K2ScBO4 (I-4)

This crystal was derived from Ag2AlBO4 (I-4) by replacing Al by Sc, then replacing Ag by K.

We optimised the atoms and lattice with plane-wave r2SCAN in our DFT code, keeping the symmetry. We then ran the hybrid HSE06 (our DFT code) on the result. For comparison we relaxed it with PBEsol (our DFT code) and the machine-learned potential SevenNet-0.

Computing times, on virtual CPUs of a shared AMD EPYC server
Method | k-points | One run
r2SCAN (our DFT code) | 10×10×10 | 2.6 min on 1 CPU
r2SCAN (VASP) | 10×10×10 | not given
PBEsol (our DFT code) | 10×10×10 | 68 s on 1 CPU
r2SCAN (our DFT code, second run) | 10×10×10 | 76 s on 1 CPU
HSE06 (our DFT code) | 6×6×6 | 60 s on 2 CPUs
DD-RSH-CAM (our DFT code) | 6×6×6 | 1.8 min on 2 CPUs
HSE06+BSE (VASP) | 6×6×6 | not given
SevenNet-0 | n/a | under 1 s on 1 CPU
One run is the wall time to compute the 8-atom cell from scratch, at fixed geometry with those k-points, plus any analysis of its bands, orbitals and charges, which differs between methods. One run of DD-RSH-CAM (our DFT code) leaves out the run for its permittivity. The time of a method with +BSE in its name includes its semilocal bands and screening, but not the run whose gap it borrows.

The cell's proportions changed by 25% as it relaxed.

The crystal is tetragonal, I-4 (No. 82), with a = 5.430 Å, c = 7.602 Å. Its sites are B 2c (0, 1/2, 1/4); O 8g (0.086, 0.291, 0.361); Sc 2b (0, 0, 1/2); K 2a (0, 0, 0), 2d (1/2, 0, 1/4). B has 4 O at 1.49 Å.

Property | r2SCAN | HSE06 | PBEsol | SevenNet-0
Band gap (eV) | 4.60 | 5.50 | 3.93 | n/a
Formation energy (eV/atom) | −2.612 | n/a | −2.474 | −2.466
Volume per atom (Å³) | 14.01 | n/a | 13.90 | 14.39
Bulk modulus (GPa) | n/a | n/a | 72 | 71
Harmonic-mean electron mass (m_e) | 0.497 | n/a | 0.487 | n/a
Harmonic-mean hole mass (m_e) | 2.14 | n/a | 2.09 | n/a
Shear modulus (GPa) | n/a | n/a | 15 | 27
Highest TO phonon at Γ (cm⁻¹) | n/a | n/a | 892 | 870

In r2SCAN the gap is direct; the valence edge is mainly O p; the conduction edge is mainly K s and O s. The hybrid DD-RSH-CAM in our DFT code disagrees on the band gap, giving 7.48 eV. Excitons were added by the Bethe-Salpeter equation (HSE06+BSE, in VASP), on r2SCAN bands moved rigidly to the gap of HSE06. In tests, such excitons' binding energies lay 10 to 90% above those of published calculations. The ions are held still. In a polar crystal their screening weakens the real binding, at times severalfold if it is well under 1 eV. The equation's k-mesh and limited bands can put its refractive index 5% off, or 10% near the absorption edge. HSE06's gap is often 1 to 3 eV too narrow in a wide-gap crystal, and about 1 eV in a thin film, which puts the excitons too low by as much, and an index up to 15% too high. In HSE06+BSE, the lowest direct exciton's binding energy is 0.78 eV and the mean refractive index at 589 nm is 1.82. The binding energy counts from the smallest direct gap, and that exciton is dark or weak.

At 0 K, PBEsol finds no imaginary vibration at the zone centre, though SevenNet-0 finds it unstable, with imaginary vibration in a supercell of 64 atoms (down to 45i cm⁻¹).